Relaxed structures: Hf3Ta2S2Se8

Sheets with different numbers of layers were taken from layered Hf3Ta2S2Se8, stacked as in the bulk. Each sheet stands free in vacuum, and its atoms and in-plane lattice relaxed.

Hf3Ta2S2Se8 (Cm), relaxed in r2SCAN+D3(BJ):
{"group": "Cm", "cell": {"a": 22.389, "b": 3.608, "c": 8.863, "beta": 102.01}, "sites": [["Hf", "2a", 0.1958, 0, 0.6143], ["Hf", "2a", 0.3002, 0.5, 0.4018], ["Hf", "2a", 0.4026, 0, 0.1875], ["S", "2a", 0.0191, 0, 0.7215], ["S", "2a", 0.1742, 0, 0.8812], ["Se", "2a", 0.0882, 0.5, 0.094], ["Se", "2a", 0.1098, 0.5, 0.5221], ["Se", "2a", 0.2135, 0, 0.3212], ["Se", "2a", 0.2832, 0.5, 0.6922], ["Se", "2a", 0.3151, 0.5, 0.1099], ["Se", "2a", 0.3874, 0, 0.481], ["Se", "2a", 0.421, 0, 0.9015], ["Se", "2a", 0.4887, 0.5, 0.2744], ["Ta", "2a", 0.0063, 0, 0.9877], ["Ta", "2a", 0.0948, 0.5, 0.8096]]}

Hf3Ta2S2Se8 (Cm), relaxed in rVV10:
{"group": "Cm", "cell": {"a": 22.588, "b": 3.652, "c": 8.924, "beta": 102.62}, "sites": [["Hf", "2a", 0.196, 0, 0.6163], ["Hf", "2a", 0.3004, 0.5, 0.4018], ["Hf", "2a", 0.4024, 0, 0.1862], ["S", "2a", 0.0185, 0, 0.7188], ["S", "2a", 0.175, 0, 0.8838], ["Se", "2a", 0.0891, 0.5, 0.0974], ["Se", "2a", 0.1093, 0.5, 0.5196], ["Se", "2a", 0.2128, 0, 0.3193], ["Se", "2a", 0.2845, 0.5, 0.6951], ["Se", "2a", 0.3139, 0.5, 0.1069], ["Se", "2a", 0.3884, 0, 0.4834], ["Se", "2a", 0.4197, 0, 0.8978], ["Se", "2a", 0.4892, 0.5, 0.2767], ["Ta", "2a", 0.0062, 0, 0.9867], ["Ta", "2a", 0.0947, 0.5, 0.8101]]}

A sheet of Hf3Ta2S2Se8 (Cm), 1 layer, relaxed in r2SCAN+D3(BJ):
15
Lattice="3.6164 0 0 -1.8082 15.6912 0 0 0 16.3597" pbc="T T F"
Se 1.808 5.049 6.466
Se 0 8.318 6.525
Se 1.808 11.591 6.584
Se 0 14.833 6.632
S 0 2.094 6.671
Ta 1.808 2.985 8.123
Hf 0 6.114 8.082
Hf 1.808 9.396 8.125
Ta 0 0.203 8.208
Hf 0 12.672 8.19
S 0 4.042 9.515
Se 1.808 7.212 9.677
Se 0 10.48 9.731
Se 1.808 13.755 9.788
Se 1.808 1.094 9.861

A sheet of Hf3Ta2S2Se8 (Cm), 1 layer, relaxed in rVV10:
15
Lattice="3.6534 0 0 -1.8267 15.8559 0 0 0 16.3597" pbc="T T F"
Se 1.827 5.11 6.44
Se 0 8.403 6.499
S 0 2.122 6.648
Se 1.827 11.709 6.551
Se 0 14.985 6.593
Ta 1.827 3.015 8.125
Hf 0 6.174 8.094
Hf 1.827 9.494 8.125
Ta 0 0.206 8.2
Hf 0 12.806 8.185
S 0 4.083 9.539
Se 1.827 7.292 9.713
Se 0 10.593 9.76
Se 1.827 13.897 9.814
Se 1.827 1.101 9.893

A sheet of Hf3Ta2S2Se8 (Cm), 2 layers, relaxed in r2SCAN+D3(BJ):
30
Lattice="3.6124 0 0 -1.8062 15.6747 0 0 0 22.565" pbc="T T F"
Se 1.806 5.027 6.522
Se 0 8.257 6.538
Se 1.806 11.532 6.521
Se 0 14.822 6.588
S 0 2.095 6.7
Hf 0 6.08 8.145
Hf 1.806 9.366 8.11
Hf 0 12.642 8.105
Ta 0 0.175 8.197
Ta 1.806 2.963 8.173
S 0 4.008 9.578
Se 1.806 7.217 9.711
Se 0 10.477 9.697
Se 1.806 13.686 9.721
Se 1.806 1.037 9.861
Se 0 14.432 12.726
Se 0 1.977 12.804
Se 1.806 5.201 12.783
Se 0 8.469 12.77
S 1.806 11.454 12.826
Ta 1.806 9.541 14.336
Ta 0 12.313 14.297
Hf 1.806 3.063 14.396
Hf 0 6.333 14.354
Hf 1.806 15.446 14.369
S 1.806 13.338 15.728
Se 1.806 7.42 15.945
Se 1.806 0.879 15.957
Se 0 4.179 15.97
Se 0 10.411 16.009

A sheet of Hf3Ta2S2Se8 (Cm), 2 layers, relaxed in rVV10:
30
Lattice="3.6524 0 0 -1.8262 15.8511 0 0 0 22.565" pbc="T T F"
Se 1.826 5.09 6.495
Se 0 8.345 6.509
Se 1.826 11.657 6.48
Se 0 14.99 6.544
S 0 2.125 6.678
Hf 1.826 9.473 8.104
Hf 0 12.788 8.087
Ta 0 0.178 8.19
Ta 1.826 2.996 8.178
Hf 0 6.143 8.156
S 0 4.054 9.606
Se 1.826 7.304 9.745
Se 0 10.6 9.72
Se 1.826 13.833 9.739
Se 1.826 1.044 9.894
Se 0 8.56 12.728
Se 0 14.604 12.709
Se 0 1.997 12.788
Se 1.826 5.253 12.752
S 1.826 11.589 12.797
Hf 0 6.408 14.348
Ta 1.826 9.651 14.325
Ta 0 12.446 14.297
Hf 1.826 3.1 14.407
Hf 1.826 15.613 14.393
S 1.826 13.481 15.754
Se 1.826 0.894 16.002
Se 0 4.233 16.004
Se 1.826 7.503 15.97
Se 0 10.52 16.039
